Monoclinic Mg3Sn2Se2Te3 from first principles

This crystal was built from Pb3Sn2Se2Te3 (C2/m; itself made from PbTe by substitution) by replacing Pb by Cd, then replacing Cd by Mg.

The geometry is from PBEsol (our DFT code, 420 eV cutoff) under symmetry constraints. Single-point runs followed with the hybrid HSE06 (our DFT code) and r2SCAN (VASP). Values from the machine-learned potential MACE-MPA-0 follow a separate relaxation.

Computing times, on virtual CPUs of a shared AMD EPYC server
Method | k-points | One run
PBEsol (our DFT code) | 7×7×7 | 2.8 min on 1 CPU
r2SCAN (VASP) | 7×7×7 | not given
HSE06 (our DFT code) | 4×4×4 | 1.8 min on 4 CPUs
MACE-MPA-0 | n/a | under 1 s on 1 CPU
One run is the wall time to compute the 10-atom cell from scratch, at fixed geometry with those k-points, plus any analysis of its bands, orbitals and charges, which differs between methods.

Spin-orbit coupling is left out of the properties listed below, though the crystal holds Te.

Property | Method and value
Band gap (eV) | PBEsol gives 0.16, HSE06 gives 0.41, r2SCAN gives 0.26
Formation energy (eV/atom) | PBEsol gives −0.701, MACE-MPA-0 gives −0.699
Volume per atom (Å³) | PBEsol gives 25.98, MACE-MPA-0 gives 27.01
Bulk modulus (GPa) | PBEsol gives 50, MACE-MPA-0 gives 39
Shear modulus (GPa) | PBEsol gives 27, MACE-MPA-0 gives 22
Debye temperature from elasticity (K) | PBEsol gives 251, MACE-MPA-0 gives 228
Highest TO phonon at Γ (cm⁻¹) | PBEsol gives 255, MACE-MPA-0 gives 246

At 0 K, PBEsol finds a vibration that is very soft or unstable.

{"space_group": "C2/m (No. 12)", "abc_angstrom": [13.87, 4.197, 10.322], "angles": [90, 120.14, 90], "sites": [["Se", "4i", 0.3953, 0, 0.0885], ["Sn", "4i", 0.6002, 0, 0.3882], ["Te", "2c", 0, 0, 0.5], ["Te", "4i", 0.2067, 0, 0.2756], ["Mg", "4i", 0.8084, 0, 0.176], ["Mg", "2a", 0, 0, 0]]}

Sn has 1 Se at 2.97 and 5 Te at 3.05 to 3.14 Å.